Relaxed structures: Pb4SSe2Te

In Pb4SSe2Te, one Te atom in 4 was replaced by Sb or I. All runs used one cell of 32 atoms, in which the atoms and the lattice relaxed.

Sb substituting for Te in Pb4SSe2Te (P2/m), 1 in 4, relaxed in r2SCAN (our DFT code):
{"group": "C2/m", "cell": {"a": 15.18, "b": 8.759, "c": 14.611, "beta": 100.0}, "sites": [["Pb", "4i", 0.0558, 0, 0.3812], ["Pb", "4i", 0.0587, 0.5, 0.3682], ["Pb", "4i", 0.1909, 0, 0.1176], ["Pb", "4i", 0.192, 0.5, 0.1283], ["Pb", "8j", 0.0668, 0.2444, 0.8755], ["Pb", "8j", 0.1818, 0.2528, 0.6297], ["S", "4e", 0.25, 0.25, 0], ["S", "4h", 0, 0.2423, 0.5], ["Sb", "2a", 0, 0, 0], ["Se", "4i", 0.1248, 0, 0.7495], ["Se", "4i", 0.1249, 0.5, 0.7493], ["Se", "8j", 0.1255, 0.2529, 0.25], ["Te", "2b", 0, 0.5, 0], ["Te", "4i", 0.2494, 0.5, 0.4996]]}

Sb substituting for Te in Pb4SSe2Te (P2/m), 1 in 4, relaxed in PBEsol (our DFT code):
{"group": "C2/m", "cell": {"a": 14.984, "b": 8.644, "c": 14.411, "beta": 99.97}, "sites": [["Pb", "4i", 0.0562, 0.5, 0.3728], ["Pb", "4i", 0.0573, 0, 0.3776], ["Pb", "4i", 0.1901, 0, 0.1201], ["Pb", "4i", 0.1929, 0.5, 0.126], ["Pb", "8j", 0.0672, 0.2448, 0.8749], ["Pb", "8j", 0.1819, 0.253, 0.6297], ["S", "4e", 0.25, 0.25, 0], ["S", "4h", 0, 0.249, 0.5], ["Sb", "2a", 0, 0, 0], ["Se", "4i", 0.1249, 0, 0.7492], ["Se", "4i", 0.1253, 0.5, 0.7506], ["Se", "8j", 0.1253, 0.2504, 0.2504], ["Te", "2b", 0, 0.5, 0], ["Te", "4i", 0.2495, 0.5, 0.499]]}

Sb substituting for Te in Pb4SSe2Te (P2/m), 1 in 4, relaxed in r2SCAN+rVV10 (our DFT code):
{"group": "C2/m", "cell": {"a": 15.084, "b": 8.698, "c": 14.514, "beta": 99.95}, "sites": [["Pb", "4i", 0.0569, 0, 0.3785], ["Pb", "4i", 0.0569, 0.5, 0.3718], ["Pb", "4i", 0.19, 0, 0.1197], ["Pb", "4i", 0.1925, 0.5, 0.1269], ["Pb", "8j", 0.067, 0.2446, 0.8754], ["Pb", "8j", 0.1821, 0.2529, 0.6299], ["S", "4e", 0.25, 0.25, 0], ["S", "4h", 0, 0.247, 0.5], ["Sb", "2a", 0, 0, 0], ["Se", "4i", 0.1249, 0.5, 0.7497], ["Se", "4i", 0.125, 0, 0.7494], ["Se", "8j", 0.1252, 0.2512, 0.2503], ["Te", "2b", 0, 0.5, 0], ["Te", "4i", 0.2497, 0.5, 0.4994]]}

Sb substituting for Te in Pb4SSe2Te (P2/m), 1 in 4, relaxed in LDA (CP2K):
{"group": "C2/m", "cell": {"a": 14.739, "b": 8.514, "c": 14.19, "beta": 99.94}, "sites": [["Pb", "4i", 0.0559, 0.5, 0.3723], ["Pb", "4i", 0.0574, 0, 0.3778], ["Pb", "4i", 0.1895, 0, 0.12], ["Pb", "4i", 0.193, 0.5, 0.1259], ["Pb", "8j", 0.0665, 0.244, 0.8748], ["Pb", "8j", 0.1819, 0.2536, 0.6298], ["S", "4e", 0.25, 0.25, 0], ["S", "4h", 0, 0.249, 0.5], ["Sb", "2a", 0, 0, 0], ["Se", "4i", 0.1249, 0, 0.7492], ["Se", "4i", 0.1253, 0.5, 0.7506], ["Se", "8j", 0.1253, 0.2504, 0.2504], ["Te", "2b", 0, 0.5, 0], ["Te", "4i", 0.2495, 0.5, 0.499]]}

I substituting for Te in Pb4SSe2Te (P2/m), 1 in 4, relaxed in r2SCAN (our DFT code):
{"group": "C2/m", "cell": {"a": 15.256, "b": 8.933, "c": 14.551, "beta": 99.8}, "sites": [["I", "2a", 0, 0, 0], ["Pb", "4i", 0.0572, 0.5, 0.3842], ["Pb", "4i", 0.0617, 0, 0.3634], ["Pb", "4i", 0.1962, 0.5, 0.1173], ["Pb", "4i", 0.1975, 0, 0.1322], ["Pb", "8j", 0.0683, 0.26, 0.8653], ["Pb", "8j", 0.1798, 0.2431, 0.6254], ["S", "4e", 0.25, 0.25, 0], ["S", "4h", 0, 0.2633, 0.5], ["Se", "4i", 0.1249, 0, 0.751], ["Se", "4i", 0.125, 0.5, 0.749], ["Se", "8j", 0.1254, 0.2449, 0.2487], ["Te", "2b", 0, 0.5, 0], ["Te", "4i", 0.2493, 0, 0.4984]]}

I substituting for Te in Pb4SSe2Te (P2/m), 1 in 4, relaxed in PBEsol (our DFT code):
{"group": "C2/m", "cell": {"a": 15.055, "b": 8.802, "c": 14.309, "beta": 99.68}, "sites": [["I", "2a", 0, 0, 0], ["Pb", "4i", 0.057, 0, 0.3726], ["Pb", "4i", 0.0585, 0.5, 0.3797], ["Pb", "4i", 0.1934, 0.5, 0.1226], ["Pb", "4i", 0.1979, 0, 0.1298], ["Pb", "8j", 0.0698, 0.2587, 0.8666], ["Pb", "8j", 0.1816, 0.2437, 0.6268], ["S", "4e", 0.25, 0.25, 0], ["S", "4h", 0, 0.2517, 0.5], ["Se", "4i", 0.1246, 0, 0.7513], ["Se", "4i", 0.1255, 0.5, 0.7479], ["Se", "8j", 0.1248, 0.2493, 0.2497], ["Te", "2b", 0, 0.5, 0], ["Te", "4i", 0.2499, 0.5, 0.5022]]}

I substituting for Te in Pb4SSe2Te (P2/m), 1 in 4, relaxed in r2SCAN+rVV10 (our DFT code):
{"group": "C2/m", "cell": {"a": 15.151, "b": 8.87, "c": 14.408, "beta": 99.66}, "sites": [["I", "2a", 0, 0, 0], ["Pb", "4i", 0.0581, 0.5, 0.3809], ["Pb", "4i", 0.0582, 0, 0.3703], ["Pb", "4i", 0.1939, 0.5, 0.1215], ["Pb", "4i", 0.1976, 0, 0.1308], ["Pb", "8j", 0.0696, 0.2592, 0.8663], ["Pb", "8j", 0.1812, 0.2435, 0.6264], ["S", "4e", 0.25, 0.25, 0], ["S", "4h", 0, 0.255, 0.5], ["Se", "4i", 0.1246, 0, 0.7511], ["Se", "4i", 0.1255, 0.5, 0.7487], ["Se", "8j", 0.1248, 0.248, 0.2496], ["Te", "2b", 0, 0.5, 0], ["Te", "4i", 0.25, 0.5, 0.5018]]}

I substituting for Te in Pb4SSe2Te (P2/m), 1 in 4, relaxed in LDA (CP2K):
{"group": "C2/m", "cell": {"a": 14.809, "b": 8.677, "c": 14.107, "beta": 99.6}, "sites": [["I", "2a", 0, 0, 0], ["Pb", "4i", 0.057, 0, 0.372], ["Pb", "4i", 0.0584, 0.5, 0.3801], ["Pb", "4i", 0.1936, 0.5, 0.1222], ["Pb", "4i", 0.1979, 0, 0.13], ["Pb", "8j", 0.0697, 0.2588, 0.8663], ["Pb", "8j", 0.1818, 0.2435, 0.6272], ["S", "4e", 0.25, 0.25, 0], ["S", "4h", 0, 0.252, 0.5], ["Se", "4i", 0.1248, 0, 0.7512], ["Se", "4i", 0.1255, 0.5, 0.7482], ["Se", "8j", 0.1249, 0.2493, 0.2498], ["Te", "2b", 0, 0.5, 0], ["Te", "4i", 0.25, 0, 0.4979]]}
